Relaxed structures: ZrTiTa2Si8

In ZrTiTa2Si8, one Ti atom in 4 was replaced by Mn or Pb. All runs used one cell of 48 atoms, in which the atoms and the lattice relaxed.

ZrTiTa2Si8 (Pmm2), relaxed in r2SCAN:
{"group": "Pmm2", "cell": {"a": 3.57, "b": 3.596, "c": 14.135}, "sites": [["Si", "1a", 0, 0, 0.4389], ["Si", "1a", 0, 0, 0.762], ["Si", "1b", 0, 0.5, 0.2451], ["Si", "1b", 0, 0.5, 0.5496], ["Si", "1c", 0.5, 0, 0.2458], ["Si", "1c", 0.5, 0, 0.9388], ["Si", "1d", 0.5, 0.5, 0.053], ["Si", "1d", 0.5, 0.5, 0.7625], ["Ta", "1a", 0, 0, 0.1057], ["Ta", "1d", 0.5, 0.5, 0.3842], ["Ti", "1b", 0, 0.5, 0.9042], ["Zr", "1c", 0.5, 0, 0.6103]]}

ZrTiTa2Si8 (Pmm2), relaxed in PBEsol:
{"group": "Pmm2", "cell": {"a": 3.568, "b": 3.592, "c": 13.917}, "sites": [["Si", "1a", 0, 0, 0.4385], ["Si", "1a", 0, 0, 0.7613], ["Si", "1b", 0, 0.5, 0.2457], ["Si", "1b", 0, 0.5, 0.5529], ["Si", "1c", 0.5, 0, 0.2463], ["Si", "1c", 0.5, 0, 0.936], ["Si", "1d", 0.5, 0.5, 0.0538], ["Si", "1d", 0.5, 0.5, 0.7612], ["Ta", "1a", 0, 0, 0.1049], ["Ta", "1d", 0.5, 0.5, 0.3868], ["Ti", "1b", 0, 0.5, 0.9039], ["Zr", "1c", 0.5, 0, 0.6086]]}

Mn substituting for Ti in ZrTiTa2Si8 (Pmm2), 1 in 4, spin-polarized, relaxed in r2SCAN:
{"group": "Fmm2", "cell": {"a": 7.19, "b": 14.273, "c": 28.217}, "sites": [["Mn", "4a", 0, 0, 0.551], ["Si", "4a", 0, 0, 0.2248], ["Si", "4a", 0, 0, 0.3776], ["Si", "4a", 0, 0, 0.7254], ["Si", "4a", 0, 0, 0.8777], ["Si", "8b", 0.25, 0.25, 0.1186], ["Si", "8b", 0.25, 0.25, 0.2802], ["Si", "8c", 0, 0.1244, 0.474], ["Si", "8c", 0, 0.1253, 0.1186], ["Si", "8c", 0, 0.1254, 0.9741], ["Si", "8c", 0, 0.1255, 0.6183], ["Si", "8c", 0, 0.2498, 0.2247], ["Si", "8c", 0, 0.2498, 0.3775], ["Si", "8d", 0.2497, 0, 0.2805], ["Si", "8d", 0.2498, 0, 0.1183], ["Si", "16e", 0.2466, 0.1228, 0.5314], ["Si", "16e", 0.2498, 0.1254, 0.3771], ["Ta", "8b", 0.25, 0.25, 0.4469], ["Ta", "8c", 0, 0.1252, 0.3076], ["Ta", "8c", 0, 0.1253, 0.8076], ["Ta", "8d", 0.2483, 0, 0.9475], ["Ti", "4a", 0, 0, 0.048], ["Ti", "8c", 0, 0.2494, 0.0475], ["Zr", "16e", 0.2493, 0.1247, 0.6945]]}

Mn substituting for Ti in ZrTiTa2Si8 (Pmm2), 1 in 4, spin-polarized, relaxed in PBEsol:
{"group": "Fmm2", "cell": {"a": 7.176, "b": 14.245, "c": 27.764}, "sites": [["Mn", "4a", 0, 0, 0.5573], ["Si", "4a", 0, 0, 0.2231], ["Si", "4a", 0, 0, 0.3769], ["Si", "4a", 0, 0, 0.7228], ["Si", "4a", 0, 0, 0.8774], ["Si", "8b", 0.25, 0.25, 0.1184], ["Si", "8b", 0.25, 0.25, 0.2803], ["Si", "8c", 0, 0.1237, 0.4737], ["Si", "8c", 0, 0.1246, 0.9743], ["Si", "8c", 0, 0.1248, 0.1189], ["Si", "8c", 0, 0.1254, 0.6188], ["Si", "8c", 0, 0.2497, 0.3769], ["Si", "8c", 0, 0.2499, 0.223], ["Si", "8d", 0.2483, 0, 0.6185], ["Si", "8d", 0.2496, 0, 0.7803], ["Si", "16e", 0.2426, 0.1206, 0.5334], ["Si", "16e", 0.2495, 0.1254, 0.3767], ["Ta", "8b", 0.25, 0.25, 0.4472], ["Ta", "8c", 0, 0.1251, 0.3058], ["Ta", "8c", 0, 0.1253, 0.8061], ["Ta", "8d", 0.2488, 0, 0.9476], ["Ti", "4a", 0, 0, 0.0479], ["Ti", "8c", 0, 0.2479, 0.0472], ["Zr", "16e", 0.2499, 0.125, 0.6951]]}

Pb substituting for Ti in ZrTiTa2Si8 (Pmm2), 1 in 4, relaxed in r2SCAN:
{"group": "Fmm2", "cell": {"a": 7.226, "b": 14.389, "c": 28.986}, "sites": [["Pb", "4a", 0, 0, 0.5596], ["Si", "4a", 0, 0, 0.2266], ["Si", "4a", 0, 0, 0.376], ["Si", "4a", 0, 0, 0.727], ["Si", "4a", 0, 0, 0.8757], ["Si", "8b", 0.25, 0.25, 0.1218], ["Si", "8b", 0.25, 0.25, 0.282], ["Si", "8c", 0, 0.1276, 0.4696], ["Si", "8c", 0, 0.1278, 0.1211], ["Si", "8c", 0, 0.128, 0.9685], ["Si", "8c", 0, 0.1345, 0.6274], ["Si", "8c", 0, 0.2495, 0.8745], ["Si", "8c", 0, 0.2499, 0.2278], ["Si", "8d", 0.2266, 0, 0.1272], ["Si", "8d", 0.2493, 0, 0.281], ["Si", "16e", 0.2441, 0.1296, 0.0227], ["Si", "16e", 0.2498, 0.1247, 0.3746], ["Ta", "8b", 0.25, 0.25, 0.4412], ["Ta", "8c", 0, 0.1241, 0.8066], ["Ta", "8c", 0, 0.1245, 0.3072], ["Ta", "8d", 0.2452, 0, 0.9434], ["Ti", "4a", 0, 0, 0.0508], ["Ti", "8c", 0, 0.2499, 0.5502], ["Zr", "16e", 0.2491, 0.1257, 0.199]]}

Pb substituting for Ti in ZrTiTa2Si8 (Pmm2), 1 in 4, relaxed in PBEsol:
{"group": "Fmm2", "cell": {"a": 7.225, "b": 14.392, "c": 28.405}, "sites": [["Pb", "4a", 0, 0, 0.5571], ["Si", "4a", 0, 0, 0.2246], ["Si", "4a", 0, 0, 0.3762], ["Si", "4a", 0, 0, 0.7252], ["Si", "4a", 0, 0, 0.8757], ["Si", "8b", 0.25, 0.25, 0.1217], ["Si", "8b", 0.25, 0.25, 0.2822], ["Si", "8c", 0, 0.1275, 0.4694], ["Si", "8c", 0, 0.1276, 0.9687], ["Si", "8c", 0, 0.1281, 0.1212], ["Si", "8c", 0, 0.1339, 0.6271], ["Si", "8c", 0, 0.2494, 0.8746], ["Si", "8c", 0, 0.2498, 0.7258], ["Si", "8d", 0.2276, 0, 0.1268], ["Si", "8d", 0.249, 0, 0.2812], ["Si", "16e", 0.243, 0.1302, 0.025], ["Si", "16e", 0.2498, 0.1247, 0.3747], ["Ta", "8b", 0.25, 0.25, 0.4427], ["Ta", "8c", 0, 0.1241, 0.8056], ["Ta", "8c", 0, 0.1246, 0.3063], ["Ta", "8d", 0.2449, 0, 0.9446], ["Ti", "4a", 0, 0, 0.0505], ["Ti", "8c", 0, 0.2488, 0.5498], ["Zr", "16e", 0.2487, 0.1257, 0.1992]]}
